Relaxed structures: WSeS

One point defect at a time was put into WSeS: S-on-Se antisite (site 1 of 2); W vacancy (site 1 of 2); Se interstitial. The perfect cell has 24 atoms. Its lattice was held, and the atoms relaxed.

WSeS (C2/m), relaxed in PBE+D3(BJ):
{"group": "C2/m", "cell": {"a": 25.637, "b": 3.216, "c": 5.558, "beta": 101.35}, "sites": [["S", "4i", 0.0638, 0.5, 0.2363], ["S", "4i", 0.1858, 0, 0.8478], ["Se", "4i", 0.0558, 0, 0.7306], ["Se", "4i", 0.1933, 0.5, 0.3541], ["W", "4i", 0.1247, 0, 0.4593], ["W", "4i", 0.1247, 0.5, 0.9582]]}

A neutral S-on-Se antisite (site 1 of 2) in WSeS (C2/m), 24-atom cell, relaxed in PBE+D3(BJ):
24
Lattice="3.2162 5.5572 -0.0569 3.2162 -5.5572 0.0569 -1.6081 -2.6514 -12.5411" pbc="T T T"
Se 0.001 -1.783 -11.12
Se 3.216 -1.782 -11.119
S 1.608 1.001 -10.956
S 1.608 -4.556 -10.901
W 0.002 -3.618 -9.374
W 3.215 -3.618 -9.374
W 1.608 -0.835 -9.402
W 1.608 -6.392 -9.347
S -0.002 -1.75 -7.862
S 3.219 -1.75 -7.862
Se 1.608 1.04 -7.693
Se 1.608 -4.524 -7.631
Se 1.608 -0.914 -4.894
S 3.216 -3.679 -4.665
S 4.824 -0.908 -4.73
S 3.216 1.879 -4.722
W 3.23 -1.804 -3.154
W 4.824 0.947 -3.181
W 1.608 0.961 -3.181
W 3.202 3.753 -3.211
S 1.608 -0.877 -1.632
S 4.824 -0.873 -1.602
Se 3.218 1.911 -1.469
Se 3.214 -3.647 -1.412

A neutral W vacancy (site 1 of 2) in WSeS (C2/m), 24-atom cell, relaxed in PBE+D3(BJ):
23
Lattice="3.2162 5.5572 -0.0569 3.2162 -5.5572 0.0569 -1.6081 -2.6514 -12.5411" pbc="T T T"
Se 0.221 -1.926 -11.198
Se 2.994 -1.926 -11.199
S 1.609 1.014 -10.897
S 1.608 -4.897 -10.583
W 0.082 -3.617 -9.374
W 3.135 -3.617 -9.374
W 1.608 -0.838 -9.341
S -0.086 -1.612 -8.014
S 3.306 -1.611 -8.018
Se 1.608 1.115 -7.711
Se 1.609 -4.176 -7.437
Se 1.611 -0.921 -4.902
Se 4.82 -0.916 -4.899
S 3.209 1.868 -4.709
S 3.222 -3.69 -4.65
W 3.217 -1.821 -3.15
W 1.607 0.949 -3.17
W 4.824 0.955 -3.177
W 3.214 3.744 -3.217
S 1.606 -0.889 -1.626
S 4.825 -0.883 -1.628
Se 3.216 1.918 -1.471
Se 3.215 -3.657 -1.395

A neutral Se interstitial in WSeS (C2/m), 24-atom cell, relaxed in PBE+D3(BJ):
25
Lattice="3.2162 5.5572 -0.0569 3.2162 -5.5572 0.0569 -1.6081 -2.6514 -12.5411" pbc="T T T"
S 2.29 1.381 -12.383
Se 3.38 -1.765 -10.866
Se 1.773 -4.523 -10.792
Se 0.187 -1.773 -10.841
S 1.788 1.035 -10.483
W 1.78 -6.389 -9.091
W 3.36 -3.568 -9.072
W 1.783 -0.855 -9.103
W 0.208 -3.563 -9.037
S 0.155 -1.708 -7.569
S 3.4 -1.722 -7.581
Se 1.788 -4.529 -7.368
Se 1.774 1.056 -7.423
Se 1.693 -1.049 -4.968
Se 4.904 -1.039 -4.965
S 3.308 1.739 -4.806
S 3.281 -3.813 -4.746
W 3.31 -1.963 -3.251
W 1.68 0.85 -3.294
W 4.901 0.825 -3.255
W 3.279 3.595 -3.314
S 1.705 -0.991 -1.834
S 4.892 -1.018 -1.726
Se 3.276 1.754 -1.56
Se 3.296 -3.789 -1.471
